Crystal record: GeTiO3 (Pm-3m)

GeTiO3 was built from PbTiO3 (Pm-3m) by replacing Pb by Ge.

Method
PBE: plane-wave DFT (our DFT code), gave the structure
G0W0@PBE: many-body GW (VASP), at the PBE geometry
SevenNet-0: machine-learned potential, relaxed for itself
SCAN: meta-GGA DFT (VASP), relaxed for itself

Computing times, on virtual CPUs of a shared Intel Xeon (Granite Rapids) server
Method | k-points | One run
PBE (our DFT code) | 7×7×7 | 2.8 s on 1 CPU
SCAN (VASP) | 7×7×7 | not given
HSE06 (VASP) | 4×4×4 | not given
G0W0@PBE (VASP) | 3×3×3 | not given
SevenNet-0 | n/a | under 1 s on 1 CPU
One run is the wall time to compute the 5-atom cell from scratch, at fixed geometry with those k-points, plus any analysis of its bands, orbitals and charges, which differs between methods.

A machine-learned potential finds that this structure, once disturbed, distorts and gains at least 238 meV per atom. The G0W0@PBE k-mesh misses a band edge, which was reached by a step of 0.41 eV along the PBE bands.

Structure
data_GeTiO3
_symmetry_space_group_name_H-M 'Pm-3m'
_symmetry_Int_Tables_number 221
_cell_length_a 3.88
_cell_length_b 3.88
_cell_length_c 3.88
_cell_angle_alpha 90
_cell_angle_beta 90
_cell_angle_gamma 90
loop_
_atom_site_label
_atom_site_fract_x
_atom_site_fract_y
_atom_site_fract_z
O1 0 0.5 0.5
Ti1 0.5 0.5 0.5
Ge1 0 0 0

Ti has 6 O at 1.94 Å.

Properties
Band gap (eV): PBE gives 2.00, G0W0@PBE gives 3.13, SCAN gives 2.29
Formation energy (eV/atom): PBE gives −1.977, SevenNet-0 gives −1.967, SCAN gives −2.191
Volume per atom (Å³): PBE gives 11.68, SevenNet-0 gives 11.67, SCAN gives 11.46
Bulk modulus (GPa): PBE gives 181, SevenNet-0 gives 207
Harmonic-mean electron mass (m_e): SCAN gives 0.288
Shear modulus (GPa): PBE gives 83, SevenNet-0 gives 89
Debye temperature from elasticity (K): PBE gives 609, SevenNet-0 gives 633

In PBE the gap is indirect.

Stability
At 0 K, PBE finds it unstable, with imaginary vibration at the zone centre (down to 239i cm⁻¹).